Monoclinic Mg2Hg2SeTe3 from first principles

This crystal was modelled from Cd2Hg2SeTe3 (Cm; itself made from CdTe by substitution) by replacing Cd by Mg.

How was it computed?
VASP relaxed the cell in PBE, with PBE PAW potentials (Mg, Se, Te, Hg), a 450 eV cutoff, Gaussian smearing of 0.02 eV. That geometry also served for LDA (Quantum ESPRESSO). A copy was also relaxed with the machine-learned potential PET-OMAD-S.

Computing times, on virtual CPUs of a shared server
Method | k-points | One run
PBE (VASP) | 6×4×6 | not given
LDA (Quantum ESPRESSO) | 6×4×6 | 5.4 min on 2 CPUs
PET-OMAD-S | n/a | under 1 s on 1 CPU
One run is the wall time to compute the 8-atom cell from scratch, at fixed geometry with those k-points, plus any analysis of its bands, orbitals and charges, which differs between methods.

Spin-orbit coupling is left out of the properties listed below, though the crystal holds Hg and Te.

Where are the atoms?
The crystal is monoclinic, Cm (No. 8), with a = 16.856 Å, b = 4.576 Å, c = 7.932 Å, β = 118.1°. Its sites are Se 2a (0.3090, 0, 0.976); Mg 2a (0.2535, 0, 0.606), 2a (0.7614, 0, 0.076); Te 2a (0.0621, 0, 0.398), 2a (0.8035, 0, 0.470), 2a (0.5696, 0, 0.900); Hg 2a (0.4972, 0, 0.159), 2a (0.9937, 0, 0.665).

What does the calculation predict?
Property | Method and value
Band gap (eV) | PBE gives 0.26, LDA gives 0.09
Formation energy (eV/atom) | PBE gives −0.562, PET-OMAD-S gives −0.535
Volume per atom (Å³) | PBE gives 33.74, PET-OMAD-S gives 32.17

The PBE gap is so narrow that the bands may be crossed or inverted. In GPAW, PBE gives a band gap of 0.34 eV.

What is known of its stability?
At 0 K, PET-OMAD-S finds a vibration that is very soft or unstable.